Relaxed structures: Li2YBiTe4

In Li2YBiTe4, every Y atom was replaced by In, La or Lu. Each began in the structure of Li2YBiTe4, and the atoms and the lattice relaxed within its symmetry.

Li2YBiTe4 (P2/m), relaxed in BEEF-vdW (VASP):
{"group": "P2/m", "cell": {"a": 7.562, "b": 4.398, "c": 7.648, "beta": 109.72}, "sites": [["Bi", "1g", 0.5, 0, 0.5], ["Li", "1a", 0, 0, 0], ["Li", "1f", 0, 0.5, 0.5], ["Te", "2m", 0.2433, 0, 0.752], ["Te", "2n", 0.2375, 0.5, 0.2404], ["Y", "1e", 0.5, 0.5, 0]]}

Li2YBiTe4 (P2/m), relaxed in r2SCAN+D3(BJ)+SOC (our DFT code):
{"group": "P2/m", "cell": {"a": 7.448, "b": 4.341, "c": 7.56, "beta": 109.85}, "sites": [["Bi", "1g", 0.5, 0, 0.5], ["Li", "1a", 0, 0, 0], ["Li", "1f", 0, 0.5, 0.5], ["Te", "2m", 0.2424, 0, 0.7506], ["Te", "2n", 0.2367, 0.5, 0.2404], ["Y", "1e", 0.5, 0.5, 0]]}

Li2YBiTe4 (P2/m), relaxed in HISS+SOC (our DFT code):
{"group": "P2/m", "cell": {"a": 7.503, "b": 4.353, "c": 7.585, "beta": 109.72}, "sites": [["Bi", "1g", 0.5, 0, 0.5], ["Li", "1a", 0, 0, 0], ["Li", "1f", 0, 0.5, 0.5], ["Te", "2m", 0.2464, 0, 0.7509], ["Te", "2n", 0.2423, 0.5, 0.2436], ["Y", "1e", 0.5, 0.5, 0]]}

Li2InBiTe4 (P2/m), relaxed in PBEsol (our DFT code):
{"group": "P2/m", "cell": {"a": 7.362, "b": 4.271, "c": 7.363, "beta": 109.23}, "sites": [["Bi", "1g", 0.5, 0, 0.5], ["In", "1f", 0, 0.5, 0.5], ["Li", "1a", 0, 0, 0], ["Li", "1e", 0.5, 0.5, 0], ["Te", "2m", 0.2383, 0, 0.7529], ["Te", "2n", 0.2385, 0.5, 0.2354]]}

Li2InBiTe4 (P2/m), relaxed in AM05 (VASP):
{"group": "P2/m", "cell": {"a": 7.384, "b": 4.281, "c": 7.419, "beta": 109.13}, "sites": [["Bi", "1g", 0.5, 0, 0.5], ["In", "1f", 0, 0.5, 0.5], ["Li", "1a", 0, 0, 0], ["Li", "1e", 0.5, 0.5, 0], ["Te", "2m", 0.2374, 0, 0.7502], ["Te", "2n", 0.2392, 0.5, 0.2384]]}

Li2InBiTe4 (P2/m), relaxed in BEEF-vdW (VASP):
{"group": "P2/m", "cell": {"a": 7.54, "b": 4.375, "c": 7.541, "beta": 109.12}, "sites": [["Bi", "1g", 0.5, 0, 0.5], ["In", "1f", 0, 0.5, 0.5], ["Li", "1a", 0, 0, 0], ["Li", "1e", 0.5, 0.5, 0], ["Te", "2m", 0.2382, 0, 0.7521], ["Te", "2n", 0.2422, 0.5, 0.235]]}

Li2InBiTe4 (P2/m), relaxed in r2SCAN+D3(BJ)+SOC (our DFT code):
{"group": "P2/m", "cell": {"a": 7.414, "b": 4.291, "c": 7.42, "beta": 109.17}, "sites": [["Bi", "1g", 0.5, 0, 0.5], ["In", "1f", 0, 0.5, 0.5], ["Li", "1a", 0, 0, 0], ["Li", "1e", 0.5, 0.5, 0], ["Te", "2m", 0.2364, 0, 0.7506], ["Te", "2n", 0.2383, 0.5, 0.2361]]}

Li2InBiTe4 (P2/m), relaxed in HSE06 (our DFT code):
{"group": "P2/m", "cell": {"a": 7.424, "b": 4.297, "c": 7.463, "beta": 108.85}, "sites": [["Bi", "1g", 0.5, 0, 0.5], ["In", "1f", 0, 0.5, 0.5], ["Li", "1a", 0, 0, 0], ["Li", "1e", 0.5, 0.5, 0], ["Te", "2m", 0.2342, 0, 0.746], ["Te", "2n", 0.2419, 0.5, 0.2409]]}

Li2InBiTe4 (P2/m), relaxed in HISS+SOC (our DFT code):
{"group": "P2/m", "cell": {"a": 7.429, "b": 4.289, "c": 7.481, "beta": 108.89}, "sites": [["Bi", "1g", 0.5, 0, 0.5], ["In", "1f", 0, 0.5, 0.5], ["Li", "1a", 0, 0, 0], ["Li", "1e", 0.5, 0.5, 0], ["Te", "2m", 0.2329, 0, 0.7436], ["Te", "2n", 0.2407, 0.5, 0.2425]]}

Li2LaBiTe4 (P2/m), relaxed in r2SCAN (our DFT code):
{"group": "P2/m", "cell": {"a": 7.578, "b": 4.49, "c": 7.754, "beta": 109.86}, "sites": [["Bi", "1g", 0.5, 0, 0.5], ["La", "1e", 0.5, 0.5, 0], ["Li", "1a", 0, 0, 0], ["Li", "1f", 0, 0.5, 0.5], ["Te", "2m", 0.2372, 0, 0.7401], ["Te", "2n", 0.2387, 0.5, 0.2543]]}

Li2LaBiTe4 (P2/m), relaxed in AM05 (VASP):
{"group": "P2/m", "cell": {"a": 7.455, "b": 4.44, "c": 7.664, "beta": 109.98}, "sites": [["Bi", "1g", 0.5, 0, 0.5], ["La", "1e", 0.5, 0.5, 0], ["Li", "1a", 0, 0, 0], ["Li", "1f", 0, 0.5, 0.5], ["Te", "2m", 0.2345, 0, 0.7397], ["Te", "2n", 0.2352, 0.5, 0.2529]]}

Li2LaBiTe4 (P2/m), relaxed in BEEF-vdW (VASP):
{"group": "P2/m", "cell": {"a": 7.612, "b": 4.51, "c": 7.774, "beta": 109.85}, "sites": [["Bi", "1g", 0.5, 0, 0.5], ["La", "1e", 0.5, 0.5, 0], ["Li", "1a", 0, 0, 0], ["Li", "1f", 0, 0.5, 0.5], ["Te", "2m", 0.2339, 0, 0.7413], ["Te", "2n", 0.2338, 0.5, 0.251]]}

Li2LaBiTe4 (P2/m), relaxed in r2SCAN+D3(BJ)+SOC (our DFT code):
{"group": "P2/m", "cell": {"a": 7.493, "b": 4.454, "c": 7.696, "beta": 109.98}, "sites": [["Bi", "1g", 0.5, 0, 0.5], ["La", "1e", 0.5, 0.5, 0], ["Li", "1a", 0, 0, 0], ["Li", "1f", 0, 0.5, 0.5], ["Te", "2m", 0.2327, 0, 0.7396], ["Te", "2n", 0.2331, 0.5, 0.2512]]}

Li2LaBiTe4 (P2/m), relaxed in HISS+SOC (our DFT code):
{"group": "P2/m", "cell": {"a": 7.537, "b": 4.465, "c": 7.733, "beta": 109.83}, "sites": [["Bi", "1g", 0.5, 0, 0.5], ["La", "1e", 0.5, 0.5, 0], ["Li", "1a", 0, 0, 0], ["Li", "1f", 0, 0.5, 0.5], ["Te", "2m", 0.2368, 0, 0.7394], ["Te", "2n", 0.2389, 0.5, 0.255]]}

Li2LuBiTe4 (P2/m), relaxed in BEEF-vdW (VASP):
{"group": "P2/m", "cell": {"a": 7.553, "b": 4.373, "c": 7.615, "beta": 109.71}, "sites": [["Bi", "1g", 0.5, 0, 0.5], ["Li", "1a", 0, 0, 0], ["Li", "1f", 0, 0.5, 0.5], ["Lu", "1e", 0.5, 0.5, 0], ["Te", "2m", 0.2465, 0, 0.7556], ["Te", "2n", 0.2393, 0.5, 0.2371]]}

Li2LuBiTe4 (P2/m), relaxed in r2SCAN+D3(BJ)+SOC (our DFT code):
{"group": "P2/m", "cell": {"a": 7.426, "b": 4.302, "c": 7.509, "beta": 109.76}, "sites": [["Bi", "1g", 0.5, 0, 0.5], ["Li", "1a", 0, 0, 0], ["Li", "1f", 0, 0.5, 0.5], ["Lu", "1e", 0.5, 0.5, 0], ["Te", "2m", 0.2466, 0, 0.7556], ["Te", "2n", 0.2387, 0.5, 0.236]]}

Li2LuBiTe4 (P2/m), relaxed in HISS+SOC (our DFT code):
{"group": "P2/m", "cell": {"a": 7.491, "b": 4.321, "c": 7.539, "beta": 109.65}, "sites": [["Bi", "1g", 0.5, 0, 0.5], ["Li", "1a", 0, 0, 0], ["Li", "1f", 0, 0.5, 0.5], ["Lu", "1e", 0.5, 0.5, 0], ["Te", "2m", 0.2499, 0, 0.7552], ["Te", "2n", 0.2439, 0.5, 0.2399]]}

Li2LaBiTe4 (P2/m), held on the lattice of Li2YBiTe4, relaxed in r2SCAN (our DFT code):
{"group": "P2/m", "cell": {"a": 7.538, "b": 4.376, "c": 7.61, "beta": 109.71}, "sites": [["Bi", "1g", 0.5, 0, 0.5], ["La", "1e", 0.5, 0.5, 0], ["Li", "1a", 0, 0, 0], ["Li", "1f", 0, 0.5, 0.5], ["Te", "2m", 0.2318, 0, 0.7376], ["Te", "2n", 0.2331, 0.5, 0.2511]]}

Li2LaBiTe4 (P2/m), held on the lattice of Li2YBiTe4, relaxed in PBEsol (our DFT code):
{"group": "P2/m", "cell": {"a": 7.378, "b": 4.314, "c": 7.5, "beta": 109.82}, "sites": [["Bi", "1g", 0.5, 0, 0.5], ["La", "1e", 0.5, 0.5, 0], ["Li", "1a", 0, 0, 0], ["Li", "1f", 0, 0.5, 0.5], ["Te", "2m", 0.2266, 0, 0.7368], ["Te", "2n", 0.227, 0.5, 0.2489]]}

Li2LaBiTe4 (P2/m), held on the lattice of Li2YBiTe4, relaxed in AM05 (VASP):
{"group": "P2/m", "cell": {"a": 7.429, "b": 4.327, "c": 7.524, "beta": 109.73}, "sites": [["Bi", "1g", 0.5, 0, 0.5], ["La", "1e", 0.5, 0.5, 0], ["Li", "1a", 0, 0, 0], ["Li", "1f", 0, 0.5, 0.5], ["Te", "2m", 0.229, 0, 0.7375], ["Te", "2n", 0.2296, 0.5, 0.2498]]}

Li2LaBiTe4 (P2/m), held on the lattice of Li2YBiTe4, relaxed in BEEF-vdW (VASP):
{"group": "P2/m", "cell": {"a": 7.562, "b": 4.398, "c": 7.649, "beta": 109.73}, "sites": [["Bi", "1g", 0.5, 0, 0.5], ["La", "1e", 0.5, 0.5, 0], ["Li", "1a", 0, 0, 0], ["Li", "1f", 0, 0.5, 0.5], ["Te", "2m", 0.2291, 0, 0.7387], ["Te", "2n", 0.2289, 0.5, 0.2481]]}

Li2LaBiTe4 (P2/m), held on the lattice of Li2YBiTe4, relaxed in r2SCAN+D3(BJ)+SOC (our DFT code):
{"group": "P2/m", "cell": {"a": 7.449, "b": 4.341, "c": 7.56, "beta": 109.84}, "sites": [["Bi", "1g", 0.5, 0, 0.5], ["La", "1e", 0.5, 0.5, 0], ["Li", "1a", 0, 0, 0], ["Li", "1f", 0, 0.5, 0.5], ["Te", "2m", 0.2276, 0, 0.7371], ["Te", "2n", 0.2279, 0.5, 0.2482]]}

Li2LaBiTe4 (P2/m), held on the lattice of Li2YBiTe4, relaxed in HSE06 (our DFT code):
{"group": "P2/m", "cell": {"a": 7.486, "b": 4.352, "c": 7.57, "beta": 109.69}, "sites": [["Bi", "1g", 0.5, 0, 0.5], ["La", "1e", 0.5, 0.5, 0], ["Li", "1a", 0, 0, 0], ["Li", "1f", 0, 0.5, 0.5], ["Te", "2m", 0.2304, 0, 0.7366], ["Te", "2n", 0.2324, 0.5, 0.2519]]}

Li2LaBiTe4 (P2/m), held on the lattice of Li2YBiTe4, relaxed in HISS+SOC (our DFT code):
{"group": "P2/m", "cell": {"a": 7.503, "b": 4.353, "c": 7.585, "beta": 109.73}, "sites": [["Bi", "1g", 0.5, 0, 0.5], ["La", "1e", 0.5, 0.5, 0], ["Li", "1a", 0, 0, 0], ["Li", "1f", 0, 0.5, 0.5], ["Te", "2m", 0.2314, 0, 0.7367], ["Te", "2n", 0.2334, 0.5, 0.2518]]}
